Relaxed structures: MnPSe3

In a sheet of MnPSe3, every Se atom was replaced by S or Te. Each began in the structure of MnPSe3, and the atoms and the in-plane lattice relaxed within its symmetry.

A sheet of MnPTe3, spin-polarized, relaxed in PBEsol (GPAW):
10
Lattice="6.6554 0 0 -3.3277 5.7637 0 0 0 16.6601" pbc="T T F"
Te 2.543 0 6.768
Te -1.271 2.202 6.768
Te 2.056 3.562 6.768
P 0 0 7.229
Mn 3.328 1.921 8.33
Mn 0 3.842 8.33
P 0 0 9.431
Te 4.112 0 9.892
Te 1.271 2.202 9.892
Te -2.056 3.562 9.892

A sheet of MnPS3, held on the lattice of MnPSe3, spin-polarized, relaxed in PBEsol (GPAW):
10
Lattice="6.227 0 0 -3.1135 5.3927 0 0 0 16.3623" pbc="T T F"
S 2.005 0 6.619
S -1.002 1.736 6.619
S 2.111 3.657 6.619
P 0 0 7.09
Mn 3.113 1.798 8.181
Mn 0 3.595 8.181
P 0 0 9.272
S 4.222 0 9.744
S 1.002 1.736 9.744
S -2.111 3.657 9.744
